NbMo8 (I4/mmm)

The starting structure is a calculated one from the Open Quantum Materials Database.

The geometry is from r2SCAN (our DFT code, 500 eV cutoff) under symmetry constraints. Single-point runs followed with the hybrid HSE06 (our DFT code). Values from PBEsol (our DFT code) and the machine-learned potential PET-OMAD-S follow a separate relaxation.

Computing times, on virtual CPUs of a shared AMD EPYC server
Method | k-points | One run
r2SCAN (our DFT code) | 10×10×10 | 1.8 min on 1 CPU
r2SCAN (VASP) | 10×10×10 | not given
PBEsol (our DFT code) | 10×10×10 | 56 s on 1 CPU
MGGAC (VASP) | 10×10×10 | not given
r2SCAN+D3(BJ) (our DFT code) | 10×10×10 | 56 s on 1 CPU
HSE06 (our DFT code) | 10×10×10 | 63 s on 16 CPUs
PET-OMAD-S | n/a | under 1 s on 1 CPU
One run is the wall time to compute the 9-atom cell from scratch, at fixed geometry with those k-points, plus any analysis of its bands, orbitals and charges, which differs between methods.

HSE06 tends to make a metal's bands too wide and its moments too large, so a GGA is often nearer to measurement. The density of states is a broadened average over interpolated bands, and can be 20% or more from the value at the Fermi level itself.

data_NbMo8
_symmetry_space_group_name_H-M 'I4/mmm'
_symmetry_Int_Tables_number 139
_cell_length_a 9.501
_cell_length_b 9.501
_cell_length_c 3.164
_cell_angle_alpha 90
_cell_angle_beta 90
_cell_angle_gamma 90
loop_
_atom_site_label
_atom_site_fract_x
_atom_site_fract_y
_atom_site_fract_z
Nb1 0 0 0
Mo1 0.331 0.331 0
Mo2 0 0.3346 0

At 0 K, PBEsol finds no imaginary vibration at the zone centre.

Property | r2SCAN | HSE06 | PBEsol | PET-OMAD-S
Formation energy (eV/atom) | −0.045 | n/a | −0.044 | −0.034
Volume per atom (Å³) | 15.87 | n/a | 15.54 | 15.55
Bulk modulus (GPa) | n/a | n/a | 269 | 246
Density of states at E_F (states/eV per atom) | 0.50 | 0.40 | 0.54 | n/a
Shear modulus (GPa) | n/a | n/a | 123 | 87
Debye temperature from elasticity (K) | n/a | n/a | 463 | 392
Highest phonon at Γ (cm⁻¹) | n/a | n/a | 269 | 256

It has no band gap in r2SCAN, and the states at the Fermi level are mainly Mo d. It has none in HSE06 either.